Computed properties of Hg4AgAl3 (P4/mmm)

Hg4AgAl3 was modelled from Mg4AgSn3 (P4/mmm) by replacing Sn by Al, then replacing Mg by Hg.

The geometry is from r2SCAN (our DFT code, 500 eV cutoff) under symmetry constraints. Values from the hybrid HSE06 (our DFT code), PBEsol (our DFT code) and r2SCAN+SOC (our DFT code) follow a separate relaxation.

Computing times, on virtual CPUs of a shared AMD EPYC server
Method | k-points | One run
r2SCAN (our DFT code) | 13×13×2 | 57 s on 1 CPU
r2SCAN (VASP) | 13×13×2 | not given
PBEsol (our DFT code) | 13×13×2 | 40 s on 1 CPU
r2SCAN+SOC (our DFT code) | 13×13×2 | 67 s on 6 CPUs
HSE06 (our DFT code) | 11×11×2 | 41 s on 6 CPUs
HSEsol+SOC (our DFT code) | 11×11×2 | 97 s on 16 CPUs
One run is the wall time to compute the 8-atom cell from scratch, at fixed geometry with those k-points, plus any analysis of its bands, orbitals and charges, which differs between methods.

HSE06 tends to make a metal's bands too wide and its moments too large, so a GGA is often nearer to measurement. The density of states is a broadened average over interpolated bands, and can be 20% or more from the value at the Fermi level itself.

data_Hg4AgAl3
_symmetry_space_group_name_H-M 'P4/mmm'
_symmetry_Int_Tables_number 123
_cell_length_a 3.074
_cell_length_b 3.074
_cell_length_c 16.816
_cell_angle_alpha 90
_cell_angle_beta 90
_cell_angle_gamma 90
loop_
_atom_site_label
_atom_site_fract_x
_atom_site_fract_y
_atom_site_fract_z
Hg1 0 0 0.1251
Hg2 0 0 0.3723
Ag1 0.5 0.5 0
Al1 0.5 0.5 0.5
Al2 0.5 0.5 0.2472

Property | r2SCAN | HSE06 | PBEsol | r2SCAN+SOC
Formation energy (eV/atom) | 0.217 | 0.153 | 0.097 | 0.170
Volume per atom (Å³) | 19.86 | 20.28 | 19.38 | 19.53
Density of states at E_F (states/eV per atom) | 0.36 | 0.33 | 0.36 | 0.36
Highest phonon at Γ (cm⁻¹) | n/a | 182 | 193 | n/a

It has no band gap in r2SCAN. It has none in HSE06 or HSEsol+SOC either. Local-orbital AM05 in the program SIESTA disagrees on the formation energy, giving −0.231 eV/atom.

At 0 K, r2SCAN finds a vibration that is very soft or unstable. In r2SCAN it is unstable against its elements.